Relaxed structures: Hf2ZrTiO8

One point defect at a time was put into Hf2ZrTiO8: O vacancy (next to 2 Hf and 1 Zr); Ti-on-Hf antisite. The perfect cell has 24 atoms. Its lattice was held, and the atoms relaxed.

Hf2ZrTiO8 (Cmmm), relaxed in r2SCAN (VASP):
{"group": "Cmmm", "cell": {"a": 6.749, "b": 6.751, "c": 6.328}, "sites": [["Hf", "4k", 0, 0, 0.2449], ["O", "4g", 0.2035, 0, 0], ["O", "4h", 0.1923, 0, 0.5], ["O", "8n", 0, 0.3082, 0.2364], ["Ti", "2b", 0, 0.5, 0], ["Zr", "2c", 0, 0.5, 0.5]]}

A neutral O vacancy (next to 2 Hf and 1 Zr) in Hf2ZrTiO8 (Cmmm), 24-atom cell, relaxed in r2SCAN (VASP):
{"group": "Imm2", "cell": {"a": 6.751, "b": 12.656, "c": 6.749}, "sites": [["Hf", "4d", 0, 0.127, 0.0018], ["Hf", "4d", 0, 0.3717, 0.0006], ["O", "2a", 0, 0, 0.1941], ["O", "2a", 0, 0, 0.809], ["O", "2b", 0, 0.5, 0.8131], ["O", "4d", 0, 0.2493, 0.2028], ["O", "4d", 0, 0.2505, 0.7964], ["O", "8e", 0.1916, 0.3701, 0.496], ["O", "8e", 0.193, 0.1324, 0.5003], ["Ti", "4d", 0, 0.2496, 0.5018], ["Zr", "2a", 0, 0, 0.5038], ["Zr", "2b", 0, 0.5, 0.495]]}

A neutral O vacancy (next to 2 Hf and 1 Zr) in Hf2ZrTiO8 (Cmmm), 24-atom cell, relaxed in PBEsol (VASP):
{"group": "Imm2", "cell": {"a": 6.737, "b": 12.606, "c": 6.738}, "sites": [["Hf", "4d", 0, 0.129, 0], ["Hf", "4d", 0, 0.3733, 0.0025], ["O", "2a", 0, 0, 0.8122], ["O", "2b", 0, 0.5, 0.1954], ["O", "2b", 0, 0.5, 0.809], ["O", "4d", 0, 0.2495, 0.7966], ["O", "4d", 0, 0.2505, 0.2029], ["O", "8e", 0.1915, 0.1295, 0.4953], ["O", "8e", 0.1932, 0.3674, 0.4996], ["Ti", "4d", 0, 0.2506, 0.5019], ["Zr", "2a", 0, 0, 0.4984], ["Zr", "2b", 0, 0.5, 0.5049]]}

A neutral Ti-on-Hf antisite in Hf2ZrTiO8 (Cmmm), 24-atom cell, relaxed in r2SCAN (VASP):
24
Lattice="0 6.7509 0 -6.7494 0 0 3.3747 -3.3755 6.3282" pbc="T T T"
Ti -3.375 0 0.025
Ti 0 3.375 0.017
O -5.42 0 0.096
O -1.329 0 0.096
Ti 0 0 1.539
O -3.375 1.297 1.489
O 0 2.047 1.494
Hf -3.375 3.375 1.545
O 0 4.704 1.494
O -3.375 5.453 1.489
O -1.272 0 3.077
O 1.272 0 3.077
Zr -3.375 0 3.158
O -4.668 3.375 3.182
O -2.081 3.375 3.182
Zr 0 3.375 3.153
Hf 0 0 4.731
O 0 -2.085 4.843
O -3.375 -1.294 4.823
O -3.375 1.294 4.823
O 0 2.085 4.843
Hf -3.375 3.375 4.819
O -1.368 0 6.307
O 1.368 0 6.307

A neutral Ti-on-Hf antisite in Hf2ZrTiO8 (Cmmm), 24-atom cell, relaxed in PBEsol (VASP):
24
Lattice="0 6.737 0 -6.7385 0 0 3.3692 -3.3685 6.3031" pbc="T T T"
Ti -3.369 0 0.028
Ti 0 3.368 0.025
O -5.411 0 0.102
O -1.327 0 0.102
Ti 0 0 1.531
O -3.369 1.293 1.482
O 0 2.045 1.487
Hf -3.369 3.368 1.538
O 0 4.692 1.487
O -3.369 5.444 1.482
O -1.273 0 3.058
O 1.273 0 3.058
Zr 0 3.368 3.143
Zr -3.369 0 3.151
O -4.664 3.368 3.17
O -2.075 3.368 3.17
Hf 0 0 4.707
O 0 -2.082 4.824
O -3.369 -1.291 4.804
O -3.369 1.291 4.804
O 0 2.082 4.824
Hf -3.369 3.368 4.8
O -1.367 0 6.28
O 1.367 0 6.28
